Relaxed structures: MoZn7

In MoZn7, one Zn atom in 28 (next to 12 Zn) was replaced by Li, Al or Ag. All runs used one cell of 32 atoms, in which the atoms and the lattice relaxed.

Li substituting for Zn (next to 12 Zn) in MoZn7 (Fm-3m), 1 in 28, relaxed in PBEsol (VASP):
{"group": "Pm-3m", "cell": {"a": 7.664}, "sites": [["Li", "1b", 0.5, 0.5, 0.5], ["Mo", "1a", 0, 0, 0], ["Mo", "3c", 0, 0.5, 0.5], ["Zn", "3d", 0, 0, 0.5], ["Zn", "12i", 0, 0.2498, 0.2498], ["Zn", "12j", 0.2509, 0.2509, 0.5]]}

Al substituting for Zn (next to 12 Zn) in MoZn7 (Fm-3m), 1 in 28, relaxed in PBEsol (VASP):
{"group": "Pm-3m", "cell": {"a": 7.685}, "sites": [["Al", "1b", 0.5, 0.5, 0.5], ["Mo", "1a", 0, 0, 0], ["Mo", "3c", 0, 0.5, 0.5], ["Zn", "3d", 0, 0, 0.5], ["Zn", "12i", 0, 0.2495, 0.2495], ["Zn", "12j", 0.2479, 0.2479, 0.5]]}

Ag substituting for Zn (next to 12 Zn) in MoZn7 (Fm-3m), 1 in 28, relaxed in PBEsol (VASP):
{"group": "Pm-3m", "cell": {"a": 7.685}, "sites": [["Ag", "1b", 0.5, 0.5, 0.5], ["Mo", "1a", 0, 0, 0], ["Mo", "3c", 0, 0.5, 0.5], ["Zn", "3d", 0, 0, 0.5], ["Zn", "12i", 0, 0.2496, 0.2496], ["Zn", "12j", 0.2486, 0.2486, 0.5]]}
